Relaxed structures: YRuSi

Films of YRuSi with (100) faces were cut to different thicknesses. Each has the bulk's composition, and bare surfaces. Indices refer to the conventional cell of the ordered crystal (P4/nmm). The in-plane lattice was held at the bulk's, and all atoms relaxed.

YRuSi (P4/nmm), relaxed in PBEsol:
{"group": "P4/nmm", "origin": 2, "cell": {"a": 4.166, "c": 6.476}, "sites": [["Ru", "2a", 0.25, 0.75, 0], ["Si", "2c", 0.25, 0.25, 0.1889], ["Y", "2c", 0.25, 0.25, 0.6788]]}

The (100) surface of YRuSi (P4/nmm), 6.2 Å film, relaxed in r2SCAN:
9
Lattice="4.206 0 0 0 6.5046 0 0 0 17.1662" pbc="T T F"
Y 0 4.593 6.4
Si 0 1.156 6.477
Ru 2.103 0.01 6.583
Y 2.103 2.054 8.583
Si 2.103 5.188 8.583
Ru 0 6.397 8.583
Ru 2.103 0.01 10.583
Si 0 1.156 10.69
Y 0 4.593 10.766

The (100) surface of YRuSi (P4/nmm), 6.2 Å film, relaxed in PBEsol:
9
Lattice="4.1662 0 0 0 6.4765 0 0 0 17.1662" pbc="T T F"
Y 0 4.548 6.443
Si 0 1.171 6.501
Ru 2.083 0.007 6.597
Y 2.083 2.068 8.583
Si 2.083 5.15 8.583
Ru 0 6.378 8.583
Ru 2.083 0.007 10.569
Si 0 1.171 10.665
Y 0 4.548 10.723

The (100) surface of YRuSi (P4/nmm), 10.4 Å film, relaxed in r2SCAN:
15
Lattice="4.206 0 0 0 6.5046 0 0 0 21.3323" pbc="T T F"
Y 0 4.614 6.401
Ru 2.103 0.044 6.549
Si 0 1.179 6.481
Y 2.103 2.056 8.541
Si 2.103 5.246 8.557
Ru 0 6.441 8.594
Si 0 1.18 10.666
Y 0 4.378 10.666
Ru 2.103 6.456 10.666
Ru 0 6.441 12.738
Y 2.103 2.056 12.791
Si 2.103 5.246 12.775
Ru 2.103 0.044 14.784
Si 0 1.179 14.852
Y 0 4.614 14.931

The (100) surface of YRuSi (P4/nmm), 10.4 Å film, relaxed in PBEsol:
15
Lattice="4.1662 0 0 0 6.4765 0 0 0 21.3323" pbc="T T F"
Si 0 1.204 6.545
Y 0 4.543 6.501
Ru 2.083 0.045 6.575
Y 2.083 2.07 8.571
Si 2.083 5.207 8.58
Ru 0 6.421 8.616
Si 0 1.203 10.666
Y 0 4.339 10.666
Ru 2.083 6.432 10.666
Ru 0 6.421 12.716
Y 2.083 2.07 12.762
Si 2.083 5.207 12.752
Ru 2.083 0.045 14.757
Si 0 1.204 14.787
Y 0 4.543 14.832

The (100) surface of YRuSi (P4/nmm), 14.6 Å film, relaxed in r2SCAN:
21
Lattice="4.206 0 0 0 6.5046 0 0 0 25.4985" pbc="T T F"
Y 0 4.597 6.436
Ru 2.103 0.083 6.519
Si 0 1.223 6.489
Si 2.103 5.262 8.524
Y 2.103 2.082 8.55
Ru 0 6.471 8.574
Y 0 4.383 10.649
Ru 2.103 6.456 10.638
Si 0 1.186 10.667
Y 2.103 2.018 12.749
Si 2.103 5.245 12.749
Ru 0 6.446 12.749
Si 0 1.186 14.832
Y 0 4.383 14.85
Ru 2.103 6.456 14.86
Y 2.103 2.082 16.948
Ru 0 6.471 16.925
Si 2.103 5.262 16.974
Ru 2.103 0.083 18.979
Si 0 1.223 19.01
Y 0 4.597 19.062

The (100) surface of YRuSi (P4/nmm), 14.6 Å film, relaxed in PBEsol:
21
Lattice="4.1662 0 0 0 6.4765 0 0 0 25.4985" pbc="T T F"
Si 0 1.222 6.546
Y 0 4.557 6.509
Ru 2.083 0.066 6.574
Y 2.083 2.088 8.586
Si 2.083 5.219 8.575
Ru 0 6.442 8.616
Si 0 1.206 10.685
Y 0 4.351 10.673
Ru 2.083 6.437 10.659
Y 2.083 2.036 12.749
Si 2.083 5.216 12.749
Ru 0 6.433 12.749
Si 0 1.206 14.813
Y 0 4.351 14.826
Ru 2.083 6.437 14.84
Y 2.083 2.088 16.912
Si 2.083 5.219 16.924
Ru 0 6.442 16.883
Ru 2.083 0.066 18.924
Si 0 1.222 18.952
Y 0 4.557 18.989

The (100) surface of YRuSi (P4/nmm), 18.7 Å film, relaxed in r2SCAN:
27
Lattice="4.206 0 0 0 6.5046 0 0 0 29.6647" pbc="T T F"
Y 0 4.612 6.405
Ru 2.103 0.085 6.503
Si 0 1.226 6.464
Y 2.103 2.091 8.519
Si 2.103 5.268 8.509
Ru 0 6.475 8.554
Si 0 1.196 10.642
Y 0 4.4 10.641
Ru 2.103 6.473 10.62
Y 2.103 2.037 12.728
Si 2.103 5.259 12.728
Ru 0 6.468 12.729
Si 0 1.182 14.832
Y 0 4.387 14.832
Ru 2.103 6.464 14.832
Y 2.103 2.037 16.936
Si 2.103 5.259 16.937
Ru 0 6.468 16.936
Si 0 1.196 19.023
Y 0 4.4 19.023
Ru 2.103 6.473 19.045
Y 2.103 2.091 21.146
Ru 0 6.475 21.111
Si 2.103 5.268 21.155
Ru 2.103 0.085 23.162
Si 0 1.226 23.2
Y 0 4.612 23.259

The (100) surface of YRuSi (P4/nmm), 18.7 Å film, relaxed in PBEsol:
27
Lattice="4.1662 0 0 0 6.4765 0 0 0 29.6647" pbc="T T F"
Si 0 1.23 6.547
Y 0 4.568 6.507
Ru 2.083 0.073 6.578
Y 2.083 2.097 8.582
Si 2.083 5.226 8.579
Ru 0 6.448 8.617
Si 0 1.213 10.684
Y 0 4.364 10.681
Ru 2.083 6.45 10.661
Si 2.083 5.224 12.747
Ru 0 6.445 12.749
Y 2.083 2.049 12.751
Si 0 1.196 14.832
Y 0 4.357 14.832
Ru 2.083 6.44 14.832
Y 2.083 2.049 16.914
Si 2.083 5.224 16.917
Ru 0 6.445 16.915
Si 0 1.213 18.981
Y 0 4.364 18.984
Ru 2.083 6.45 19.004
Ru 0 6.448 21.048
Y 2.083 2.097 21.083
Si 2.083 5.226 21.085
Ru 2.083 0.073 23.087
Si 0 1.23 23.117
Y 0 4.568 23.158
